Relaxed structures: NbPd2

The amount of W in NbPd2 was varied, by putting it in place of one Nb atom in cells of 27 and 15 atoms. In each cell the atoms and the lattice relaxed.

W substituting for Nb in NbPd2 (Immm), 11.1% W, relaxed in r2SCAN:
{"group": "Immm", "cell": {"a": 8.386, "b": 8.463, "c": 11.786}, "sites": [["Nb", "4g", 0, 0.3233, 0], ["Nb", "4i", 0, 0, 0.3351], ["Nb", "8l", 0, 0.3346, 0.3324], ["Pd", "4e", 0.1685, 0.5, 0.5], ["Pd", "8m", 0.1657, 0.5, 0.1639], ["Pd", "8n", 0.166, 0.1679, 0.5], ["Pd", "16o", 0.166, 0.1651, 0.1673], ["W", "2a", 0, 0, 0]]}

W substituting for Nb in NbPd2 (Immm), 11.1% W, relaxed in PBEsol:
{"group": "Immm", "cell": {"a": 8.324, "b": 8.39, "c": 11.736}, "sites": [["Nb", "4g", 0, 0.325, 0], ["Nb", "4i", 0, 0, 0.3348], ["Nb", "8l", 0, 0.3343, 0.3326], ["Pd", "4e", 0.1682, 0.5, 0.5], ["Pd", "8m", 0.1658, 0.5, 0.1645], ["Pd", "8n", 0.166, 0.1675, 0.5], ["Pd", "16o", 0.1659, 0.1654, 0.167], ["W", "2a", 0, 0, 0]]}

W substituting for Nb in NbPd2 (Immm), 20% W, relaxed in r2SCAN:
{"group": "C2/m", "cell": {"a": 9.306, "b": 8.364, "c": 6.867, "beta": 120.06}, "sites": [["Nb", "4i", 0.0984, 0.5, 0.3992], ["Nb", "4i", 0.1967, 0, 0.804], ["Pd", "4g", 0, 0.3322, 0], ["Pd", "8j", 0.099, 0.1657, 0.3983], ["Pd", "8j", 0.2022, 0.3343, 0.7995], ["W", "2a", 0, 0, 0]]}

W substituting for Nb in NbPd2 (Immm), 20% W, relaxed in PBEsol:
{"group": "C2/m", "cell": {"a": 9.241, "b": 8.305, "c": 6.82, "beta": 119.95}, "sites": [["Nb", "4i", 0.0988, 0.5, 0.399], ["Nb", "4i", 0.1972, 0, 0.8035], ["Pd", "4g", 0, 0.3324, 0], ["Pd", "8j", 0.0991, 0.1656, 0.3983], ["Pd", "8j", 0.2019, 0.3345, 0.7995], ["W", "2a", 0, 0, 0]]}
